Relaxed structures: Sn4SbAs2

In Sn4SbAs2, one Sb atom in 5 was replaced by Cd or In. All runs used one cell of 35 atoms, in which the atoms and the lattice relaxed.

Sn4SbAs2 (I-42m), relaxed in r2SCAN+SOC (our DFT code):
{"group": "I-42m", "cell": {"a": 5.842, "c": 12.515}, "sites": [["As", "4d", 0, 0.5, 0.25], ["Sb", "2a", 0, 0, 0], ["Sn", "8i", 0.1892, 0.1892, 0.3846]]}

Sn4SbAs2 (I-42m), relaxed in HSE06 (our DFT code):
{"group": "I-42m", "cell": {"a": 5.828, "c": 12.496}, "sites": [["As", "4d", 0, 0.5, 0.25], ["Sb", "2a", 0, 0, 0], ["Sn", "8i", 0.1895, 0.1895, 0.3849]]}

Sn4SbAs2 (I-42m), relaxed in HSE12 (our DFT code):
{"group": "I-42m", "cell": {"a": 5.817, "c": 12.462}, "sites": [["As", "4d", 0, 0.5, 0.25], ["Sb", "2a", 0, 0, 0], ["Sn", "8i", 0.1896, 0.1896, 0.3848]]}

Sn4SbAs2 (I-42m), relaxed in LDA (CP2K):
{"group": "I-42m", "cell": {"a": 5.741, "c": 12.152}, "sites": [["As", "4d", 0, 0.5, 0.25], ["Sb", "2a", 0, 0, 0], ["Sn", "8i", 0.1863, 0.1863, 0.3866]]}

Cd substituting for Sb in Sn4SbAs2 (I-42m), 1 in 5, relaxed in r2SCAN (our DFT code):
{"group": "I-4", "cell": {"a": 12.867, "c": 12.815}, "sites": [["As", "2c", 0, 0.5, 0.25], ["As", "2d", 0, 0.5, 0.75], ["As", "8g", 0.104, 0.2037, 0.7369], ["As", "8g", 0.1081, 0.1981, 0.2613], ["Cd", "2a", 0, 0, 0], ["Sb", "8g", 0.0884, 0.6813, 0.4916], ["Sn", "8g", 0.0136, 0.3347, 0.8745], ["Sn", "8g", 0.0358, 0.8781, 0.6012], ["Sn", "8g", 0.056, 0.8262, 0.1345], ["Sn", "8g", 0.1053, 0.3724, 0.3797], ["Sn", "8g", 0.212, 0.748, 0.8915]]}

Cd substituting for Sb in Sn4SbAs2 (I-42m), 1 in 5, relaxed in PBEsol (our DFT code):
{"group": "I-4", "cell": {"a": 12.818, "c": 12.49}, "sites": [["As", "2c", 0, 0.5, 0.25], ["As", "2d", 0, 0.5, 0.75], ["As", "8g", 0.1043, 0.2036, 0.7383], ["As", "8g", 0.107, 0.1985, 0.2601], ["Cd", "2a", 0, 0, 0], ["Sb", "8g", 0.0895, 0.6847, 0.491], ["Sn", "8g", 0.0129, 0.3346, 0.8788], ["Sn", "8g", 0.0355, 0.8808, 0.6011], ["Sn", "8g", 0.0569, 0.8244, 0.1289], ["Sn", "8g", 0.1054, 0.3723, 0.3835], ["Sn", "8g", 0.2101, 0.7469, 0.8946]]}

Cd substituting for Sb in Sn4SbAs2 (I-42m), 1 in 5, relaxed in HSE06 (our DFT code):
{"group": "I-4", "cell": {"a": 12.83, "c": 12.793}, "sites": [["As", "2c", 0, 0.5, 0.25], ["As", "2d", 0, 0.5, 0.75], ["As", "8g", 0.1054, 0.2054, 0.736], ["As", "8g", 0.109, 0.1976, 0.262], ["Cd", "2a", 0, 0, 0], ["Sb", "8g", 0.0854, 0.6784, 0.4912], ["Sn", "8g", 0.0128, 0.3347, 0.8742], ["Sn", "8g", 0.0346, 0.8763, 0.6], ["Sn", "8g", 0.0562, 0.8266, 0.1362], ["Sn", "8g", 0.1069, 0.3731, 0.3786], ["Sn", "8g", 0.212, 0.75, 0.8936]]}

Cd substituting for Sb in Sn4SbAs2 (I-42m), 1 in 5, relaxed in HSE12 (our DFT code):
{"group": "I-4", "cell": {"a": 12.793, "c": 12.778}, "sites": [["As", "2c", 0, 0.5, 0.25], ["As", "2d", 0, 0.5, 0.75], ["As", "8g", 0.1058, 0.2063, 0.7357], ["As", "8g", 0.1094, 0.1973, 0.2624], ["Cd", "2a", 0, 0, 0], ["Sb", "8g", 0.084, 0.6771, 0.491], ["Sn", "8g", 0.0126, 0.3351, 0.8737], ["Sn", "8g", 0.034, 0.8754, 0.5995], ["Sn", "8g", 0.0563, 0.827, 0.1374], ["Sn", "8g", 0.1077, 0.3733, 0.3777], ["Sn", "8g", 0.2119, 0.7507, 0.8941]]}

Cd substituting for Sb in Sn4SbAs2 (I-42m), 1 in 5, relaxed in LDA (CP2K):
{"group": "I-4", "cell": {"a": 12.647, "c": 12.44}, "sites": [["As", "2c", 0, 0.5, 0.25], ["As", "2d", 0, 0.5, 0.75], ["As", "8g", 0.1043, 0.204, 0.7358], ["As", "8g", 0.1086, 0.1986, 0.2611], ["Cd", "2a", 0, 0, 0], ["Sb", "8g", 0.0905, 0.6837, 0.4894], ["Sn", "8g", 0.0146, 0.3342, 0.8765], ["Sn", "8g", 0.0363, 0.8799, 0.6001], ["Sn", "8g", 0.0561, 0.8263, 0.1327], ["Sn", "8g", 0.1073, 0.3734, 0.3828], ["Sn", "8g", 0.2073, 0.7468, 0.8944]]}

In substituting for Sb in Sn4SbAs2 (I-42m), 1 in 5, relaxed in r2SCAN (our DFT code):
{"group": "I-4", "cell": {"a": 12.921, "c": 12.771}, "sites": [["As", "2c", 0, 0.5, 0.25], ["As", "2d", 0, 0.5, 0.75], ["As", "8g", 0.1023, 0.2037, 0.738], ["As", "8g", 0.1079, 0.1983, 0.2604], ["In", "2a", 0, 0, 0], ["Sb", "8g", 0.0919, 0.685, 0.4927], ["Sn", "8g", 0.0139, 0.3354, 0.8764], ["Sn", "8g", 0.0365, 0.8799, 0.6024], ["Sn", "8g", 0.0571, 0.8229, 0.1345], ["Sn", "8g", 0.1011, 0.3707, 0.382], ["Sn", "8g", 0.2117, 0.7461, 0.8906]]}

In substituting for Sb in Sn4SbAs2 (I-42m), 1 in 5, relaxed in PBEsol (our DFT code):
{"group": "I-4", "cell": {"a": 12.861, "c": 12.466}, "sites": [["As", "2c", 0, 0.5, 0.25], ["As", "2d", 0, 0.5, 0.75], ["As", "8g", 0.1027, 0.2044, 0.7389], ["As", "8g", 0.1075, 0.1987, 0.2594], ["In", "2a", 0, 0, 0], ["Sb", "8g", 0.0922, 0.6878, 0.4916], ["Sn", "8g", 0.0133, 0.3356, 0.8808], ["Sn", "8g", 0.0359, 0.8822, 0.6021], ["Sn", "8g", 0.0581, 0.8215, 0.1306], ["Sn", "8g", 0.1019, 0.3709, 0.3852], ["Sn", "8g", 0.2095, 0.7451, 0.8945]]}

In substituting for Sb in Sn4SbAs2 (I-42m), 1 in 5, relaxed in r2SCAN+SOC (our DFT code):
{"group": "I-4", "cell": {"a": 12.921, "c": 12.759}, "sites": [["As", "2c", 0, 0.5, 0.25], ["As", "2d", 0, 0.5, 0.75], ["As", "8g", 0.1021, 0.2034, 0.7374], ["As", "8g", 0.1082, 0.1986, 0.2607], ["In", "2a", 0, 0, 0], ["Sb", "8g", 0.0924, 0.6848, 0.4924], ["Sn", "8g", 0.014, 0.3351, 0.8761], ["Sn", "8g", 0.037, 0.8799, 0.6019], ["Sn", "8g", 0.0569, 0.8233, 0.1349], ["Sn", "8g", 0.1015, 0.3711, 0.3824], ["Sn", "8g", 0.2112, 0.7459, 0.8907]]}

In substituting for Sb in Sn4SbAs2 (I-42m), 1 in 5, relaxed in HSE06 (our DFT code):
{"group": "I-4", "cell": {"a": 12.889, "c": 12.726}, "sites": [["As", "2c", 0, 0.5, 0.25], ["As", "2d", 0, 0.5, 0.75], ["As", "8g", 0.1035, 0.2053, 0.737], ["As", "8g", 0.1087, 0.198, 0.2611], ["In", "2a", 0, 0, 0], ["Sb", "8g", 0.0898, 0.6827, 0.4921], ["Sn", "8g", 0.0135, 0.3355, 0.8762], ["Sn", "8g", 0.0355, 0.8783, 0.6013], ["Sn", "8g", 0.0573, 0.8233, 0.1361], ["Sn", "8g", 0.1025, 0.3715, 0.3815], ["Sn", "8g", 0.2114, 0.748, 0.8929]]}

In substituting for Sb in Sn4SbAs2 (I-42m), 1 in 5, relaxed in HSE12 (our DFT code):
{"group": "I-4", "cell": {"a": 12.853, "c": 12.72}, "sites": [["As", "2c", 0, 0.5, 0.25], ["As", "2d", 0, 0.5, 0.75], ["As", "8g", 0.104, 0.2054, 0.7364], ["As", "8g", 0.1093, 0.1977, 0.2613], ["In", "2a", 0, 0, 0], ["Sb", "8g", 0.0889, 0.6813, 0.4919], ["Sn", "8g", 0.0136, 0.3352, 0.8753], ["Sn", "8g", 0.0354, 0.8775, 0.6007], ["Sn", "8g", 0.0569, 0.8237, 0.1371], ["Sn", "8g", 0.1033, 0.3716, 0.3807], ["Sn", "8g", 0.2113, 0.7483, 0.8934]]}

In substituting for Sb in Sn4SbAs2 (I-42m), 1 in 5, relaxed in LDA (CP2K):
{"group": "I-4", "cell": {"a": 12.703, "c": 12.378}, "sites": [["As", "2c", 0, 0.5, 0.25], ["As", "2d", 0, 0.5, 0.75], ["As", "8g", 0.1024, 0.2044, 0.7374], ["As", "8g", 0.1084, 0.1989, 0.2601], ["In", "2a", 0, 0, 0], ["Sb", "8g", 0.0931, 0.6872, 0.4908], ["Sn", "8g", 0.0144, 0.3353, 0.8791], ["Sn", "8g", 0.0366, 0.8817, 0.6014], ["Sn", "8g", 0.0575, 0.8229, 0.1329], ["Sn", "8g", 0.1033, 0.3718, 0.3851], ["Sn", "8g", 0.2076, 0.7449, 0.8939]]}
